Orthorhombic Ga5Au2SnSb from first principles

Ga5Au2SnSb was built from In5Au2SnSb (Imm2; itself made from AuIn2 by substitution) by replacing In by Ga.

How was it computed?
Structure relaxed by PBEsol in the program VASP. Relaxed separately: the machine-learned potential PET-OMat-S and r2SCAN (VASP).

Computing times, on virtual CPUs of a shared Intel Xeon server
Method | k-points | One run
PBEsol (VASP) | 6×6×6 | 4.4 min on 1 CPU
r2SCAN (VASP) | 6×6×6 | 2.6 min on 4 CPUs
PET-OMat-S | n/a | under 1 s on 1 CPU
One run is the wall time to compute the 9-atom cell from scratch, at fixed geometry with those k-points, plus any analysis of its bands, orbitals and charges, which differs between methods.

A machine-learned potential finds that this structure, once disturbed, distorts and gains at least 13 meV per atom. The density of states is a broadened average over interpolated bands, and can be 20% or more from the value at the Fermi level itself.

What does the calculation predict?
Property | Method and value
Formation energy (eV/atom) | PBEsol gives −0.078, PET-OMat-S gives −0.089, r2SCAN gives −0.035
Volume per atom (Å³) | PBEsol gives 21.72, PET-OMat-S gives 22.99, r2SCAN gives 22.07
Density of states at E_F (states/eV per atom) | PBEsol gives 0.45, r2SCAN gives 0.40

It has no band gap in PBEsol.

What is known of its stability?
At 0 K, PET-OMat-S finds it unstable against strain.

Where are the atoms?
The crystal is orthorhombic (Imm2). Its primitive cell in POSCAR format:
Ga5Au2SnSb
1.0
-4.4076 0 0
0 0 -6.7277
2.2038 -6.5921 -3.3639
Ga Sn Sb Au
5 1 1 2
Direct
0.5 0.291 0
0.82 0.4462 0.6401
0.1778 0.5425 0.3556
0.8222 0.8981 0.6444
0.18 0.0862 0.3599
0.5 0.7281 0
0 0.03 0
0.6766 0.3124 0.3532
0.3234 0.6656 0.6468